KNiVO4 (R-3)

The starting structure is that of KNiAsO4 (R-3), with As replaced by V.

Method
VASP relaxed the atoms and the lattice in PBE+U, with PBE PAW potentials (O, K_sv, V_pv, Ni_pv), a 520 eV cutoff, Gaussian smearing of 0.05 eV, U = 3.25 eV on V d, U = 6.2 eV on Ni d and 5×5×5 k-points along the computed cell's own vectors. r2SCAN was run once at that geometry, with no U, from the same starting spins. The spins are collinear and spin–orbit coupling is left out, so no moment has an orbital part. An atom's moment is the part within a sphere round it, so the atoms' moments needn't add up to the cell's. In a test, such moments on V to Ni lay typically 0.2 to 0.4 μB from measured ordered moments. In a test, a search of spin orders like the one below ended with antiparallel spins for three in four known antiferromagnets, and with parallel ones for seven in eight ferromagnets.

Computing times, on virtual CPUs of a shared server
Method | k-points | Work | Runs | Total CPU time
PBE+U (VASP) | 5×5×5 | 1 cell of 14 atoms, relaxed | 14 | 8.3 h
r2SCAN (VASP) | 5×5×5 | 1 cell of 14 atoms, fixed geometry | 1 | 18 min
A total includes any relaxation, mostly from another method's geometry, and further runs for band edges, spin states, other properties or references, whose cells and meshes can differ.

The PBE+U formation energy is against the pure elements, each relaxed by the same method but with no U on V or Ni. It includes the fitted corrections of Wang et al. (2021) that the Materials Project uses: −0.687 eV for each O, −1.700 eV for each V and −2.541 eV for each Ni. In a test on known compounds, such values lay typically 0.05 eV per atom from measured enthalpies, and over 0.18 in one case of ten. It doesn't show whether the crystal is stable against other compounds.

Structure
The crystal is trigonal (R-3). Its 14-atom cell in JSON:
{"lattice_angstrom": [[2.551, 4.4185, 0.0], [-2.551, 4.4185, 0.0], [0.0, -2.9457, 9.6388]], "species": ["O", "O", "O", "O", "O", "O", "O", "O", "K", "K", "V", "V", "Ni", "Ni"], "fractional": [[0.8804, 0.8804, 0.6411], [0.1196, 0.1196, 0.3589], [0.3725, 0.0351, 0.1234], [0.7158, 0.3725, 0.1234], [0.9649, 0.2842, 0.8766], [0.6275, 0.9649, 0.8766], [0.0351, 0.7158, 0.1234], [0.2842, 0.6275, 0.8766], [0.2128, 0.2128, 0.6383], [0.7872, 0.7872, 0.3617], [0.0603, 0.0603, 0.1809], [0.9397, 0.9397, 0.8191], [0.6651, 0.6651, 0.9954], [0.3349, 0.3349, 0.0046]]}

Spin moments in μB, in the same order of atoms:
PBE+U: 0.00 0.00 0.00 0.00 0.00 0.00 0.00 0.00 0.00 0.00 0.00 0.00 1.78 −1.78
r2SCAN: 0.00 0.00 0.00 0.00 0.00 0.00 0.00 0.00 0.00 0.00 0.00 0.00 1.64 −1.64

Results
Net spin moment of the 14-atom cell: PBE+U gives 0.00 μB, r2SCAN gives 0.00 μB
Formation energy: PBE+U gives −2.100 eV/atom
Volume: PBE+U gives 15.52 Å³ per atom

In PBE+U the state given has antiparallel spins that cancel, and a gap at the computed k-points. Its spins started with sizes of 1 μB on Ni. The crystal was first relaxed from a start with parallel spins, and two other patterns of signs were then tried at that geometry. The lower lay 15 meV per atom of Ni below the first state, so it was relaxed in its turn and is the one given. The first had parallel spins, with a net moment of 4.00 μB for this cell. An order that wasn't tried may lie lower. The relaxation kept the symmetry of the atoms and their starting spins. Any distortions of under 0.02 Å were then averaged out.